Relaxed structures: GaAl7As4Sb4

Biaxial strain was applied to GaAl7As4Sb4 in the (100) plane. Positive strain is tensile. Indices refer to the conventional cell of the ordered crystal (Cm). The atoms and the rest of the lattice relaxed, so that the only stress is the imposed one.

GaAl7As4Sb4 (Cm), relaxed in PBEsol (VASP):
{"group": "Cm", "cell": {"a": 28.387, "b": 4.179, "c": 7.223, "beta": 104.61}, "sites": [["Al", "2a", 0.0052, 0.5, 0.8484], ["Al", "2a", 0.1239, 0.5, 0.2766], ["Al", "2a", 0.1262, 0, 0.8026], ["Al", "2a", 0.2481, 0.5, 0.0658], ["Al", "2a", 0.252, 0, 0.6055], ["Al", "2a", 0.3704, 0.5, 0.5544], ["Al", "2a", 0.3797, 0, 0.0292], ["As", "2a", 0.096, 0.5, 0.9254], ["As", "2a", 0.2172, 0, 0.8871], ["As", "2a", 0.3424, 0, 0.682], ["As", "2a", 0.4699, 0, 0.1289], ["Ga", "2a", 0.4955, 0.5, 0.318], ["Sb", "2a", 0.0912, 0, 0.4246], ["Sb", "2a", 0.2201, 0.5, 0.3886], ["Sb", "2a", 0.3449, 0.5, 0.1735], ["Sb", "2a", 0.4675, 0.5, 0.6395]]}

GaAl7As4Sb4 (Cm), -1.5% biaxial strain in the (100) plane, relaxed in PBEsol (VASP):
{"group": "Cm", "cell": {"a": 28.557, "b": 4.116, "c": 7.114, "beta": 104.29}, "sites": [["Al", "2a", 0.1196, 0.5, 0.9705], ["Al", "2a", 0.1293, 0, 0.4452], ["Al", "2a", 0.2475, 0.5, 0.3934], ["Al", "2a", 0.2514, 0, 0.9342], ["Al", "2a", 0.3734, 0.5, 0.1975], ["Al", "2a", 0.3757, 0, 0.7222], ["Al", "2a", 0.494, 0, 0.1516], ["As", "2a", 0.0303, 0.5, 0.8722], ["As", "2a", 0.158, 0.5, 0.3181], ["As", "2a", 0.2833, 0.5, 0.1133], ["As", "2a", 0.4042, 0, 0.075], ["Ga", "2a", 0.0044, 0, 0.6816], ["Sb", "2a", 0.0331, 0, 0.3603], ["Sb", "2a", 0.1556, 0, 0.8273], ["Sb", "2a", 0.2804, 0, 0.6118], ["Sb", "2a", 0.4096, 0.5, 0.5759]]}

GaAl7As4Sb4 (Cm), +1.5% biaxial strain in the (100) plane, relaxed in PBEsol (VASP):
{"group": "Cm", "cell": {"a": 28.229, "b": 4.242, "c": 7.331, "beta": 104.92}, "sites": [["Al", "2a", 0.0046, 0.5, 0.8483], ["Al", "2a", 0.1234, 0.5, 0.2757], ["Al", "2a", 0.1259, 0, 0.8026], ["Al", "2a", 0.2478, 0.5, 0.0659], ["Al", "2a", 0.2515, 0, 0.6046], ["Al", "2a", 0.3701, 0.5, 0.554], ["Al", "2a", 0.3791, 0, 0.0288], ["As", "2a", 0.0962, 0.5, 0.9259], ["As", "2a", 0.2176, 0, 0.8873], ["As", "2a", 0.3428, 0, 0.6822], ["As", "2a", 0.4701, 0, 0.1297], ["Ga", "2a", 0.4955, 0.5, 0.3177], ["Sb", "2a", 0.092, 0, 0.4249], ["Sb", "2a", 0.2205, 0.5, 0.389], ["Sb", "2a", 0.3453, 0.5, 0.1742], ["Sb", "2a", 0.468, 0.5, 0.6395]]}

GaAl7As4Sb4 (Cm), +3% biaxial strain in the (100) plane, relaxed in PBEsol (VASP):
{"group": "Cm", "cell": {"a": 28.084, "b": 4.304, "c": 7.439, "beta": 105.21}, "sites": [["Al", "2a", 0.1215, 0.5, 0.9716], ["Al", "2a", 0.1302, 0, 0.4464], ["Al", "2a", 0.2489, 0.5, 0.3963], ["Al", "2a", 0.2526, 0, 0.9341], ["Al", "2a", 0.3744, 0.5, 0.1975], ["Al", "2a", 0.377, 0, 0.7251], ["Al", "2a", 0.496, 0, 0.1519], ["As", "2a", 0.0298, 0.5, 0.8698], ["As", "2a", 0.1569, 0.5, 0.3175], ["As", "2a", 0.2821, 0.5, 0.1124], ["As", "2a", 0.4036, 0, 0.0735], ["Ga", "2a", 0.0046, 0, 0.6827], ["Sb", "2a", 0.0315, 0, 0.3604], ["Sb", "2a", 0.1543, 0, 0.8252], ["Sb", "2a", 0.2791, 0, 0.6105], ["Sb", "2a", 0.4073, 0.5, 0.5749]]}

GaAl7As4Sb4 (Cm), +3% biaxial strain in the (100) plane, other dimensions held, relaxed in PBEsol (VASP):
{"group": "Cm", "cell": {"a": 28.442, "b": 4.304, "c": 7.439, "beta": 105.03}, "sites": [["Al", "2a", 0.1213, 0.5, 0.9713], ["Al", "2a", 0.1298, 0, 0.4461], ["Al", "2a", 0.2486, 0.5, 0.3963], ["Al", "2a", 0.2524, 0, 0.9338], ["Al", "2a", 0.3742, 0.5, 0.1973], ["Al", "2a", 0.3767, 0, 0.7244], ["Al", "2a", 0.4958, 0, 0.1517], ["As", "2a", 0.0301, 0.5, 0.8704], ["As", "2a", 0.1571, 0.5, 0.3176], ["As", "2a", 0.2823, 0.5, 0.113], ["As", "2a", 0.4039, 0, 0.0733], ["Ga", "2a", 0.0044, 0, 0.6824], ["Sb", "2a", 0.0317, 0, 0.3603], ["Sb", "2a", 0.1547, 0, 0.8258], ["Sb", "2a", 0.2794, 0, 0.6109], ["Sb", "2a", 0.4077, 0.5, 0.5752]]}
